Relaxed structures: TaMoCo6

In TaMoCo6, one Mo atom in 4 was replaced by Nb or Re. All runs used one cell of 32 atoms, in which the atoms and the lattice relaxed.

Nb substituting for Mo in TaMoCo6 (P4/mmm), 1 in 4, spin-polarized, relaxed in PBE (VASP):
{"group": "I4/mmm", "cell": {"a": 7.228, "c": 14.458}, "sites": [["Co", "8f", 0.25, 0.25, 0.25], ["Co", "8h", 0.247, 0.247, 0.5], ["Co", "16n", 0, 0.2493, 0.378], ["Co", "16n", 0, 0.2531, 0.1228], ["Mo", "2b", 0, 0, 0.5], ["Mo", "4c", 0, 0.5, 0], ["Nb", "2a", 0, 0, 0], ["Ta", "4d", 0, 0.5, 0.25], ["Ta", "4e", 0, 0, 0.2491]]}

Re substituting for Mo in TaMoCo6 (P4/mmm), 1 in 4, spin-polarized, relaxed in PBE (VASP):
{"group": "I4/mmm", "cell": {"a": 7.219, "c": 14.43}, "sites": [["Co", "8f", 0.25, 0.25, 0.25], ["Co", "8h", 0.2481, 0.2481, 0], ["Co", "16n", 0, 0.2482, 0.1211], ["Co", "16n", 0, 0.2505, 0.3787], ["Mo", "2b", 0, 0, 0.5], ["Mo", "4c", 0, 0.5, 0], ["Re", "2a", 0, 0, 0], ["Ta", "4d", 0, 0.5, 0.25], ["Ta", "4e", 0, 0, 0.251]]}
